CrSi3P3 (P21)

The starting structure is that of CoSi3P3 (P21), with Co replaced by Cr.

Method
VASP relaxed the atoms and the lattice in PBE, with PBE PAW potentials (Si, P, Cr_pv), a 520 eV cutoff, Gaussian smearing of 0.1 eV and 4×5×2 k-points along the computed cell's own vectors. The spins are collinear and spin–orbit coupling is left out, so no moment has an orbital part. An atom's moment is the part within a sphere round it, so the atoms' moments needn't add up to the cell's. In a test, such moments on V to Ni lay typically 0.2 to 0.4 μB from measured ordered moments. In a test, a search of spin orders like the one below ended with antiparallel spins for three in four known antiferromagnets, and with parallel ones for seven in eight ferromagnets.

Computing times, on virtual CPUs of a shared server
Method | k-points | Work | Runs | Total CPU time
PBE (VASP) | 4×5×2 | 1 cell of 28 atoms, relaxed | 7 | 4.5 h
A total includes any relaxation, mostly from another method's geometry, and further runs for band edges, spin states, other properties or references, whose cells and meshes can differ.

The PBE formation energy is against the pure elements, each relaxed by the same method, and has no fitted corrections. In a test on known compounds, such values lay typically 0.05 eV per atom from measured enthalpies, and over 0.18 in one case of ten. It doesn't show whether the crystal is stable against other compounds.

Results
Net spin moment of the 28-atom cell: PBE gives 0.01 μB
Formation energy: PBE gives −0.139 eV/atom
Volume: PBE gives 17.29 Å³ per atom

In PBE the state given has antiparallel spins that cancel, and a gap at the computed k-points. Its spins started with sizes of 3 μB on Cr. The crystal was first relaxed from a start with parallel spins, and two other patterns of signs were then tried at that geometry. The lower lay 11 meV per atom of Cr below the first state, so it was relaxed in its turn and is the one given. The first had parallel spins, with a net moment of 11.99 μB for this cell. An order that wasn't tried may lie lower. The relaxation kept the symmetry of the atoms and their starting spins. Any distortions of under 0.02 Å were then averaged out.

Structure
The crystal is monoclinic, P21 (No. 4), with a = 6.152 Å, b = 5.928 Å, c = 13.275 Å, β = 90.0°. These and the sites are of the conventional cell, and the computed one has 28 atoms.

Element | Site | Position | Spin moment in PBE (μB)
Si | 2a | 0.1577, 0.0271, 0.3147 | 0.04
Si | 2a | 0.6229, 0.0671, 0.2123 | 0.05
Si | 2a | 0.1015, 0.1550, 0.0481 | −0.05
Si | 2a | 0.5367, 0.0873, 0.6735 | 0.02
Si | 2a | 0.0617, 0.0084, 0.5681 | −0.02
Si | 2a | 0.3630, 0.5829, 0.0719 | −0.02
P | 2a | 0.0318, 0.4243, 0.8270 | −0.02
P | 2a | 0.4426, 0.9741, 0.0675 | 0.01
P | 2a | 0.1113, 0.3934, 0.5744 | 0.02
P | 2a | 0.6287, 0.4550, 0.1822 | −0.03
P | 2a | 0.1280, 0.4183, 0.2928 | −0.04
P | 2a | 0.6032, 0.3541, 0.4465 | 0.04
Cr | 2a | 0.0063, 0.0297, 0.8717 | 2.60
Cr | 2a | 0.4819, 0.4766, 0.6135 | −2.57